Relaxed structures: In3AlAsSb3

In In3AlAsSb3, one Al atom in 4 was replaced by Si, Zn or Pb. All runs used one cell of 32 atoms, in which the atoms and the lattice relaxed.

Si substituting for Al in In3AlAsSb3 (Amm2), 1 in 4, relaxed in r2SCAN:
{"group": "Imm2", "cell": {"a": 9.024, "b": 17.946, "c": 12.695}, "sites": [["Al", "2a", 0, 0, 0.9987], ["Al", "4d", 0, 0.2493, 0.0024], ["As", "4d", 0, 0.1257, 0.3758], ["As", "4d", 0, 0.3752, 0.3756], ["In", "2a", 0, 0, 0.4884], ["In", "2b", 0, 0.5, 0.4916], ["In", "4d", 0, 0.2505, 0.492], ["In", "8e", 0.2388, 0.3741, 0.254], ["In", "8e", 0.2398, 0.1235, 0.2552], ["Sb", "4c", 0.2402, 0.5, 0.1184], ["Sb", "4c", 0.2419, 0, 0.1192], ["Sb", "4d", 0, 0.1251, 0.8802], ["Sb", "4d", 0, 0.3773, 0.8854], ["Sb", "8e", 0.2433, 0.2489, 0.1211], ["Si", "2b", 0, 0.5, 0.0023]]}

Si substituting for Al in In3AlAsSb3 (Amm2), 1 in 4, relaxed in PBEsol:
{"group": "Imm2", "cell": {"a": 8.985, "b": 17.862, "c": 12.624}, "sites": [["Al", "2a", 0, 0, 0.9983], ["Al", "4d", 0, 0.249, 0.0022], ["As", "4d", 0, 0.1259, 0.3761], ["As", "4d", 0, 0.3752, 0.3757], ["In", "2a", 0, 0, 0.4883], ["In", "2b", 0, 0.5, 0.4917], ["In", "4d", 0, 0.2507, 0.4923], ["In", "8e", 0.2385, 0.374, 0.2537], ["In", "8e", 0.24, 0.1233, 0.2555], ["Sb", "4c", 0.2404, 0.5, 0.1185], ["Sb", "4c", 0.2421, 0, 0.1191], ["Sb", "4d", 0, 0.1251, 0.8793], ["Sb", "4d", 0, 0.3773, 0.8854], ["Sb", "8e", 0.2437, 0.2486, 0.1213], ["Si", "2b", 0, 0.5, 0.0023]]}

Si substituting for Al in In3AlAsSb3 (Amm2), 1 in 4, relaxed in HSE06:
{"group": "Imm2", "cell": {"a": 9.001, "b": 17.946, "c": 12.695}, "sites": [["Al", "2b", 0, 0.5, 0.0013], ["Al", "4d", 0, 0.2507, 0.9978], ["As", "4d", 0, 0.1248, 0.6241], ["As", "4d", 0, 0.3744, 0.6239], ["In", "2a", 0, 0, 0.5085], ["In", "2b", 0, 0.5, 0.5115], ["In", "4d", 0, 0.2495, 0.5081], ["In", "8e", 0.2387, 0.1258, 0.7462], ["In", "8e", 0.2397, 0.3764, 0.7451], ["Sb", "4c", 0.2399, 0, 0.8816], ["Sb", "4c", 0.242, 0.5, 0.8804], ["Sb", "4d", 0, 0.1228, 0.1147], ["Sb", "4d", 0, 0.3749, 0.1198], ["Sb", "8e", 0.2434, 0.251, 0.8786], ["Si", "2a", 0, 0, 0.9982]]}

Zn substituting for Al in In3AlAsSb3 (Amm2), 1 in 4, relaxed in r2SCAN:
{"group": "Imm2", "cell": {"a": 8.921, "b": 17.946, "c": 12.73}, "sites": [["Al", "2b", 0, 0.5, 0.9995], ["Al", "4d", 0, 0.2491, 0.0018], ["As", "4d", 0, 0.1253, 0.6242], ["As", "4d", 0, 0.3756, 0.6244], ["In", "2a", 0, 0, 0.5084], ["In", "2b", 0, 0.5, 0.5059], ["In", "4d", 0, 0.2507, 0.5082], ["In", "8e", 0.2421, 0.1237, 0.7464], ["In", "8e", 0.2437, 0.3741, 0.7454], ["Sb", "4c", 0.2364, 0, 0.8804], ["Sb", "4c", 0.2425, 0.5, 0.8779], ["Sb", "4d", 0, 0.124, 0.1155], ["Sb", "4d", 0, 0.3751, 0.1161], ["Sb", "8e", 0.2414, 0.2493, 0.8793], ["Zn", "2a", 0, 0, 0.0051]]}

Zn substituting for Al in In3AlAsSb3 (Amm2), 1 in 4, relaxed in PBEsol:
{"group": "Imm2", "cell": {"a": 8.876, "b": 17.873, "c": 12.671}, "sites": [["Al", "2a", 0, 0, 0.0003], ["Al", "4d", 0, 0.2509, 0.9981], ["As", "4d", 0, 0.1242, 0.3758], ["As", "4d", 0, 0.3746, 0.3759], ["In", "2a", 0, 0, 0.4945], ["In", "2b", 0, 0.5, 0.4912], ["In", "4d", 0, 0.2493, 0.4916], ["In", "8e", 0.2419, 0.3765, 0.2535], ["In", "8e", 0.2437, 0.1259, 0.2547], ["Sb", "4c", 0.2355, 0.5, 0.1193], ["Sb", "4c", 0.2429, 0, 0.1224], ["Sb", "4d", 0, 0.1249, 0.8835], ["Sb", "4d", 0, 0.3765, 0.8847], ["Sb", "8e", 0.2418, 0.2507, 0.121], ["Zn", "2b", 0, 0.5, 0.9948]]}

Zn substituting for Al in In3AlAsSb3 (Amm2), 1 in 4, relaxed in HSE06:
{"group": "Imm2", "cell": {"a": 8.939, "b": 17.878, "c": 12.738}, "sites": [["Al", "2b", 0, 0.5, 0.9993], ["Al", "4d", 0, 0.2491, 0.0016], ["As", "4d", 0, 0.1252, 0.6244], ["As", "4d", 0, 0.3757, 0.6246], ["In", "2a", 0, 0, 0.508], ["In", "2b", 0, 0.5, 0.5047], ["In", "4d", 0, 0.2507, 0.508], ["In", "8e", 0.2421, 0.1236, 0.7459], ["In", "8e", 0.2432, 0.374, 0.7452], ["Sb", "4c", 0.2376, 0, 0.8803], ["Sb", "4c", 0.2424, 0.5, 0.8782], ["Sb", "4d", 0, 0.1245, 0.1169], ["Sb", "4d", 0, 0.3751, 0.1164], ["Sb", "8e", 0.2414, 0.2492, 0.8797], ["Zn", "2a", 0, 0, 0.004]]}

Pb substituting for Al in In3AlAsSb3 (Amm2), 1 in 4, relaxed in r2SCAN:
{"group": "Imm2", "cell": {"a": 9.047, "b": 18.117, "c": 12.791}, "sites": [["Al", "2a", 0, 0, 0.9981], ["Al", "4d", 0, 0.25, 0.9991], ["As", "4d", 0, 0.1259, 0.6267], ["As", "4d", 0, 0.375, 0.6242], ["In", "2a", 0, 0, 0.515], ["In", "2b", 0, 0.5, 0.5087], ["In", "4d", 0, 0.2499, 0.5088], ["In", "8e", 0.2378, 0.1266, 0.7505], ["In", "8e", 0.2449, 0.3731, 0.7411], ["Pb", "2b", 0, 0.5, 0.9967], ["Sb", "4c", 0.2325, 0, 0.3674], ["Sb", "4c", 0.2429, 0, 0.8794], ["Sb", "4d", 0, 0.1254, 0.1112], ["Sb", "4d", 0, 0.3653, 0.1292], ["Sb", "8e", 0.242, 0.2523, 0.8807]]}

Pb substituting for Al in In3AlAsSb3 (Amm2), 1 in 4, relaxed in PBEsol:
{"group": "Imm2", "cell": {"a": 9.008, "b": 18.023, "c": 12.722}, "sites": [["Al", "2b", 0, 0.5, 0.9983], ["Al", "4d", 0, 0.2496, 0.9985], ["As", "4d", 0, 0.1249, 0.6245], ["As", "4d", 0, 0.3737, 0.627], ["In", "2a", 0, 0, 0.509], ["In", "2b", 0, 0.5, 0.5168], ["In", "4d", 0, 0.2498, 0.5091], ["In", "8e", 0.238, 0.3737, 0.7504], ["In", "8e", 0.245, 0.127, 0.7411], ["Pb", "2a", 0, 0, 0.9946], ["Sb", "4c", 0.2306, 0.5, 0.3676], ["Sb", "4c", 0.2434, 0.5, 0.8797], ["Sb", "4d", 0, 0.1336, 0.1287], ["Sb", "4d", 0, 0.3743, 0.1115], ["Sb", "8e", 0.243, 0.2478, 0.8805]]}

Pb substituting for Al in In3AlAsSb3 (Amm2), 1 in 4, relaxed in HSE06:
{"group": "Imm2", "cell": {"a": 9.027, "b": 18.097, "c": 12.797}, "sites": [["Al", "2b", 0, 0.5, 0.9983], ["Al", "4d", 0, 0.2501, 0.9989], ["As", "4d", 0, 0.1249, 0.6241], ["As", "4d", 0, 0.374, 0.6267], ["In", "2a", 0, 0, 0.5087], ["In", "2b", 0, 0.5, 0.5155], ["In", "4d", 0, 0.25, 0.5089], ["In", "8e", 0.2377, 0.3736, 0.7505], ["In", "8e", 0.2445, 0.127, 0.7414], ["Pb", "2a", 0, 0, 0.9961], ["Sb", "4c", 0.2327, 0.5, 0.3676], ["Sb", "4c", 0.2429, 0.5, 0.8794], ["Sb", "4d", 0, 0.134, 0.1284], ["Sb", "4d", 0, 0.3746, 0.1119], ["Sb", "8e", 0.2424, 0.2479, 0.8805]]}
